Magnetic moments of Ni2Mn5VO12 (C2/m)

The starting structure is that of BiMn7O12 (C2/m), with the Mn on one of its sites replaced by Ni, and Bi replaced by V.

Method
VASP relaxed the atoms and the lattice in PBE+U, with PBE PAW potentials (O, V_pv, Mn_pv, Ni_pv), a 520 eV cutoff, Gaussian smearing of 0.05 eV, U = 3.25 eV on V d, U = 3.9 eV on Mn d, U = 6.2 eV on Ni d and 4×4×4 k-points along the computed cell's own vectors. r2SCAN was run once at that geometry, with no U, from the same starting spins. The spins are collinear and spin–orbit coupling is left out, so no moment has an orbital part. An atom's moment is the part within a sphere round it, so the atoms' moments needn't add up to the cell's. In a test, such moments on V to Ni lay typically 0.2 to 0.4 μB from measured ordered moments. In a test, a search of spin orders like the one below ended with antiparallel spins for three in four known antiferromagnets, and with parallel ones for seven in eight ferromagnets.

Computing times, on virtual CPUs of a shared server
Method | k-points | Work | Runs | Total CPU time
PBE+U (VASP) | 4×4×4 | 1 cell of 20 atoms, relaxed | 30 | 23 h
r2SCAN (VASP) | 4×4×4 | 1 cell of 20 atoms, fixed geometry | 1 | 3 h
A total includes any relaxation, mostly from another method's geometry, and further runs for band edges, spin states, other properties or references, whose cells and meshes can differ.

A machine-learned potential finds that the relaxed structure, once disturbed, distorts and gains about 95 meV per atom or more. In a metal, r2SCAN tends to overstate moments. The PBE+U formation energy is against the pure elements, each relaxed by the same method but with no U on V, Mn or Ni. It includes the fitted corrections of Wang et al. (2021) that the Materials Project uses: −0.687 eV for each O, −1.700 eV for each V, −1.668 eV for each Mn and −2.541 eV for each Ni. In a test on known compounds, such values lay typically 0.05 eV per atom from measured enthalpies, and over 0.18 in one case of ten. It doesn't show whether the crystal is stable against other compounds.

Results
Property | Method and value
Net spin moment of the 20-atom cell | PBE+U gives 24.00 μB, r2SCAN gives 24.00 μB
Formation energy | PBE+U gives −1.711 eV/atom
Volume | PBE+U gives 10.29 Å³ per atom

In PBE+U the state given has parallel spins, and no gap or one of under 0.1 eV. Its spins started with sizes of 3 μB on V, 5 μB on Mn and 1 μB on Ni. The crystal was first relaxed from a start with parallel spins, and two other patterns of signs were then tried at that geometry. The first state is the one given. The nearest other had antiparallel spins that don't cancel, with a net moment of 2.00 μB for this cell, and lay 40 meV per atom of Mn, Ni or V above it. An order that wasn't tried may lie lower. The relaxation kept the symmetry of the atoms and their starting spins. Any distortions of under 0.02 Å were then averaged out.

Structure
The crystal is monoclinic (C2/m). Its 20-atom cell in POSCAR format:
Ni2Mn5VO12
1.0
5.1132 -3.9833 0.0992
5.1132 3.9833 0.0992
-5.0074 0 4.9532
O V Mn Ni
12 1 5 2
Direct
0.1562 0.8436 0.2762
0.1564 0.8438 0.7238
0.8438 0.1564 0.7238
0.8436 0.1562 0.2762
0.7368 0.7368 0.8485
0.2632 0.2632 0.1515
0.3886 0.3886 0.6258
0.6115 0.6115 0.3742
0.8563 0.52 0.1739
0.48 0.1437 0.8261
0.1437 0.48 0.8261
0.52 0.8563 0.1739
0 0 0
0.5 0.5 0.5
0 0 0.5
0.5 0.5 0
0 0.5 0
0.5 0 0
0.5 0 0.5
0 0.5 0.5

Spin moments in μB, in the same order of atoms:
PBE+U: −0.09 −0.09 −0.09 −0.09 −0.13 −0.13 −0.06 −0.06 −0.04 −0.04 −0.04 −0.04 2.05 3.82 4.07 3.37 3.68 3.68 1.76 1.76
r2SCAN: −0.02 −0.02 −0.02 −0.02 −0.09 −0.09 0.06 0.06 0.06 0.06 0.06 0.06 2.14 3.69 3.93 3.16 3.47 3.47 1.59 1.59